Relaxed structures: InBi

In InBi, one In atom in 16 was replaced by Sn, Hg or Pb. All runs used one cell of 32 atoms, in which the atoms and the lattice relaxed.

Sn substituting for In in InBi (F-43m), 1 in 16, relaxed in r2SCAN (VASP):
{"group": "I-43m", "cell": {"a": 13.553}, "sites": [["Bi", "8c", 0.1261, 0.1261, 0.1261], ["Bi", "24g", 0.1238, 0.3744, 0.3744], ["In", "6b", 0, 0, 0.5], ["In", "24g", 0.0028, 0.2502, 0.7498], ["Sn", "2a", 0, 0, 0]]}

Sn substituting for In in InBi (F-43m), 1 in 16, relaxed in PBEsol (VASP):
{"group": "I-43m", "cell": {"a": 13.473}, "sites": [["Bi", "8c", 0.1263, 0.1263, 0.1263], ["Bi", "24g", 0.1236, 0.3743, 0.3743], ["In", "6b", 0, 0, 0.5], ["In", "24g", 0.0029, 0.25, 0.75], ["Sn", "2a", 0, 0, 0]]}

Sn substituting for In in InBi (F-43m), 1 in 16, relaxed in LDA (CP2K):
{"group": "I-43m", "cell": {"a": 13.308}, "sites": [["Bi", "8c", 0.126, 0.126, 0.126], ["Bi", "24g", 0.1237, 0.3743, 0.3743], ["In", "6b", 0, 0, 0.5], ["In", "24g", 0.0028, 0.25, 0.75], ["Sn", "2a", 0, 0, 0]]}

Hg substituting for In in InBi (F-43m), 1 in 16, relaxed in r2SCAN (VASP):
{"group": "I-43m", "cell": {"a": 13.505}, "sites": [["Bi", "8c", 0.1236, 0.1236, 0.1236], ["Bi", "24g", 0.1243, 0.1243, 0.6265], ["Hg", "2a", 0, 0, 0], ["In", "6b", 0, 0, 0.5], ["In", "24g", 0.0027, 0.2499, 0.2499]]}

Hg substituting for In in InBi (F-43m), 1 in 16, relaxed in LDA (CP2K):
{"group": "I-43m", "cell": {"a": 13.263}, "sites": [["Bi", "8c", 0.1234, 0.1234, 0.1234], ["Bi", "24g", 0.1245, 0.1245, 0.6263], ["Hg", "2a", 0, 0, 0], ["In", "6b", 0, 0, 0.5], ["In", "24g", 0.0024, 0.2498, 0.2498]]}

Pb substituting for In in InBi (F-43m), 1 in 16, relaxed in r2SCAN (VASP):
{"group": "I-43m", "cell": {"a": 13.571}, "sites": [["Bi", "8c", 0.1296, 0.1296, 0.1296], ["Bi", "24g", 0.1247, 0.1247, 0.6247], ["In", "6b", 0, 0, 0.5], ["In", "24g", 0.0014, 0.2513, 0.7487], ["Pb", "2a", 0, 0, 0]]}

Pb substituting for In in InBi (F-43m), 1 in 16, relaxed in LDA (CP2K):
{"group": "I-43m", "cell": {"a": 13.32}, "sites": [["Bi", "8c", 0.1284, 0.1284, 0.1284], ["Bi", "24g", 0.1243, 0.375, 0.375], ["In", "6b", 0, 0, 0.5], ["In", "24g", 0.0019, 0.2508, 0.7492], ["Pb", "2a", 0, 0, 0]]}
